Tetragonal SnPbTi2O6 from first principles

SnPbTi2O6 was modelled from CaPbTi2O6 (P4mm; itself made from PbTiO3 by substitution) by replacing Ca by Sn.

VASP relaxed the cell in PBE, with PBE PAW potentials (O, Ti_sv, Sn_d, Pb_d), a 520 eV cutoff, Gaussian smearing of 0.02 eV. That geometry also served for the hybrid HSE06 (VASP) and SCAN (VASP). A copy was also relaxed with the machine-learned potential MACE-MPA-0.

Computing times, on virtual CPUs of a shared server
Method | k-points | One run
PBE (VASP) | 5×5×6 | 2.5 min on 1 CPU
SCAN (VASP) | 5×5×6 | 3.7 min on 2 CPUs
HSE06 (VASP) | 3×3×3 | 4.3 min on 4 CPUs
MACE-MPA-0 | n/a | under 1 s on 1 CPU
One run is the wall time to compute the 10-atom cell from scratch, at fixed geometry with those k-points, plus any analysis of its bands, orbitals and charges, which differs between methods.

The HSE06 k-mesh misses a band edge, which was reached by a step of 0.49 eV along the PBE bands. Spin-orbit coupling is left out of the properties listed below, though the crystal holds Pb. A static permittivity above about 25 can be sensitive to the pseudopotential for Ti. Programs then differ by 10 to 40%, and two that agree can share an error.

Tetragonal, P4mm (No. 99), with a = 5.415 Å, c = 4.797 Å
O 4d (0.252, 0.252, 0.520), 2c (0, 1/2, 0.040)
Sn 1b (1/2, 1/2, 0.806)
Ti 2c (0, 1/2, 0.401)
Pb 1a (0, 0, 0.855)

Ti has 5 O at 1.73 to 2.00 Å; Sn has 4 O at 2.34 Å; Pb has 8 O at 2.51 to 2.85 Å.

Property | Method and value
Band gap (eV) | PBE gives 1.11, HSE06 gives 2.26, SCAN gives 1.44
Formation energy (eV/atom) | PBE gives −2.330, MACE-MPA-0 gives −2.479
Volume per atom (Å³) | PBE gives 14.07, MACE-MPA-0 gives 14.56
Mean static permittivity | PBE gives 33.6
Bulk modulus (GPa) | PBE gives 62, MACE-MPA-0 gives 68
Harmonic-mean hole mass (m_e) | PBE gives 0.58

In PBE the gap is indirect; the valence edge is mainly O p and Sn s; the conduction edge is mainly Ti d.

At 0 K, PBE finds no imaginary vibration at the zone centre.